Relaxed structures: Al2CS

In Al2CS, one Al atom in 16 was replaced by In or Hg. All runs used one cell of 32 atoms, in which the atoms and the lattice relaxed.

Al2CS (P-4m2), relaxed in SG4 (VASP):
{"group": "P-4m2", "cell": {"a": 3.43, "c": 5.118}, "sites": [["Al", "2g", 0, 0.5, 0.8117], ["C", "1a", 0, 0, 0], ["S", "1c", 0.5, 0.5, 0.5]]}

Al2CS (P-4m2), relaxed in HSE06 (VASP):
{"group": "P-4m2", "cell": {"a": 3.438, "c": 5.123}, "sites": [["Al", "2g", 0, 0.5, 0.8115], ["C", "1a", 0, 0, 0], ["S", "1c", 0.5, 0.5, 0.5]]}

In substituting for Al in Al2CS (P-4m2), 1 in 16, relaxed in r2SCAN (VASP):
{"group": "Fmm2", "cell": {"a": 13.809, "b": 13.902, "c": 10.315}, "sites": [["Al", "4a", 0, 0, 0.5291], ["Al", "8b", 0.25, 0.25, 0.0302], ["Al", "8c", 0, 0.2459, 0.531], ["Al", "8d", 0.2489, 0, 0.5302], ["Al", "16e", 0.1254, 0.1247, 0.7169], ["Al", "16e", 0.1267, 0.1284, 0.2224], ["C", "8c", 0, 0.1228, 0.6242], ["C", "8c", 0, 0.137, 0.1359], ["C", "16e", 0.2497, 0.1253, 0.1233], ["In", "4a", 0, 0, 0.0338], ["S", "8d", 0.1242, 0, 0.3734], ["S", "8d", 0.1329, 0, 0.8662], ["S", "16e", 0.1254, 0.248, 0.8761]]}

In substituting for Al in Al2CS (P-4m2), 1 in 16, relaxed in PBEsol (VASP):
{"group": "Fmm2", "cell": {"a": 13.803, "b": 13.893, "c": 10.325}, "sites": [["Al", "4a", 0, 0, 0.5292], ["Al", "8b", 0.25, 0.25, 0.0303], ["Al", "8c", 0, 0.2461, 0.531], ["Al", "8d", 0.2488, 0, 0.5306], ["Al", "16e", 0.1253, 0.1248, 0.7168], ["Al", "16e", 0.1268, 0.1283, 0.2223], ["C", "8c", 0, 0.1229, 0.6242], ["C", "8c", 0, 0.1365, 0.1355], ["C", "16e", 0.2497, 0.1253, 0.1234], ["In", "4a", 0, 0, 0.0335], ["S", "8d", 0.1242, 0, 0.3733], ["S", "8d", 0.1329, 0, 0.8667], ["S", "16e", 0.1254, 0.2479, 0.876]]}

In substituting for Al in Al2CS (P-4m2), 1 in 16, relaxed in SG4 (VASP):
{"group": "Fmm2", "cell": {"a": 13.762, "b": 13.853, "c": 10.299}, "sites": [["Al", "4a", 0, 0, 0.5292], ["Al", "8b", 0.25, 0.25, 0.0305], ["Al", "8c", 0, 0.2461, 0.5311], ["Al", "8d", 0.2487, 0, 0.5307], ["Al", "16e", 0.1253, 0.1249, 0.7166], ["Al", "16e", 0.1268, 0.1284, 0.2222], ["C", "8c", 0, 0.1228, 0.6242], ["C", "8c", 0, 0.1366, 0.1358], ["C", "16e", 0.2497, 0.1253, 0.1233], ["In", "4a", 0, 0, 0.0335], ["S", "8d", 0.1242, 0, 0.3732], ["S", "8d", 0.1331, 0, 0.8666], ["S", "16e", 0.1254, 0.2478, 0.8761]]}

In substituting for Al in Al2CS (P-4m2), 1 in 16, relaxed in HSE06 (VASP):
{"group": "Fmm2", "cell": {"a": 13.799, "b": 13.89, "c": 10.313}, "sites": [["Al", "4a", 0, 0, 0.5293], ["Al", "8b", 0.25, 0.25, 0.0303], ["Al", "8c", 0, 0.246, 0.5312], ["Al", "8d", 0.2488, 0, 0.5305], ["Al", "16e", 0.1254, 0.1248, 0.7169], ["Al", "16e", 0.1266, 0.1283, 0.2223], ["C", "8c", 0, 0.1229, 0.6243], ["C", "8c", 0, 0.1365, 0.1354], ["C", "16e", 0.2497, 0.1254, 0.1234], ["In", "4a", 0, 0, 0.033], ["S", "8d", 0.1241, 0, 0.3734], ["S", "8d", 0.1329, 0, 0.8664], ["S", "16e", 0.1254, 0.248, 0.8761]]}

Hg substituting for Al in Al2CS (P-4m2), 1 in 16, spin-polarized, relaxed in r2SCAN (VASP):
{"group": "Fmm2", "cell": {"a": 13.82, "b": 13.87, "c": 10.367}, "sites": [["Al", "4a", 0, 0, 0.5269], ["Al", "8b", 0.25, 0.25, 0.0302], ["Al", "8c", 0, 0.244, 0.5264], ["Al", "8d", 0.2483, 0, 0.0281], ["Al", "16e", 0.1258, 0.1232, 0.7161], ["Al", "16e", 0.1287, 0.128, 0.2235], ["C", "8c", 0, 0.1225, 0.6237], ["C", "8c", 0, 0.1448, 0.1449], ["C", "16e", 0.2496, 0.1252, 0.1221], ["Hg", "4a", 0, 0, 0.0424], ["S", "8d", 0.1245, 0, 0.3733], ["S", "8d", 0.1326, 0, 0.864], ["S", "16e", 0.1261, 0.2471, 0.8757]]}

Hg substituting for Al in Al2CS (P-4m2), 1 in 16, spin-polarized, relaxed in PBEsol (VASP) (doubtful):
{"group": "Fmm2", "cell": {"a": 13.815, "b": 13.847, "c": 10.363}, "sites": [["Al", "4a", 0, 0, 0.5253], ["Al", "8b", 0.25, 0.25, 0.0305], ["Al", "8c", 0, 0.2442, 0.5265], ["Al", "8d", 0.2486, 0, 0.0283], ["Al", "16e", 0.1257, 0.1231, 0.717], ["Al", "16e", 0.1281, 0.1282, 0.2219], ["C", "8c", 0, 0.122, 0.6244], ["C", "8c", 0, 0.1436, 0.1419], ["C", "16e", 0.2499, 0.1251, 0.6223], ["Hg", "4a", 0, 0, 0.0457], ["S", "8d", 0.1247, 0, 0.3725], ["S", "8d", 0.1313, 0, 0.8664], ["S", "16e", 0.1262, 0.2474, 0.8758]]}
